Li4IrO5 (I4/m)

The starting structure is a calculated one from the Open Quantum Materials Database.

We optimised the atoms and lattice with plane-wave r2SCAN in our DFT code, keeping the symmetry. For comparison we relaxed it with PBEsol (our DFT code), the machine-learned potential SevenNet-0 and the hybrid HSE06 (our DFT code).

Computing times, on virtual CPUs of a shared Intel Xeon server
Method | k-points | One run
r2SCAN (our DFT code) | 9×9×9 | 1.7 min on 2 CPUs
r2SCAN (VASP) | 9×9×9 | not given
PBEsol (our DFT code) | 9×9×9 | 2.2 min on 1 CPU
OFR2 (VASP) | 9×9×9 | not given
r2SCAN+D3(BJ)-ATM (our DFT code) | 9×9×9 | 1.8 min on 1 CPU
HSE06 (our DFT code) | 9×9×9 | 3.5 min on 12 CPUs
SevenNet-0 | n/a | 1.1 s on 1 CPU
One run is the wall time to compute the 10-atom cell from scratch, at fixed geometry with those k-points, plus any analysis of its bands, orbitals and charges, which differs between methods.

HSE06 tends to make a metal's bands too wide and its moments too large, so a GGA is often nearer to measurement. The density of states is a broadened average over interpolated bands, and can be 20% or more from the value at the Fermi level itself. The k-mesh alone can make changes of about 3% in the density of states, so its trend here is hardly resolved.

data_Li4IrO5
_symmetry_space_group_name_H-M 'I4/m'
_symmetry_Int_Tables_number 87
_cell_length_a 6.592
_cell_length_b 6.592
_cell_length_c 3.913
_cell_angle_alpha 90
_cell_angle_beta 90
_cell_angle_gamma 90
loop_
_atom_site_label
_atom_site_fract_x
_atom_site_fract_y
_atom_site_fract_z
Li1 0.187 0.3979 0
O1 0 0 0.5
O2 0.2769 0.0904 0
Ir1 0 0 0

At 0 K, PBEsol finds no imaginary vibration at the zone centre.

Property | r2SCAN | PBEsol | SevenNet-0 | HSE06
Formation energy (eV/atom) | −1.608 | −1.539 | −1.502 | −1.395
Bulk modulus (GPa) | n/a | 84 | 52 | n/a
Density of states within 0.4 eV of E_F (states/eV per atom) | 0.47 | 0.48 | n/a | 0.24
Shear modulus (GPa) | n/a | 60 | 24 | n/a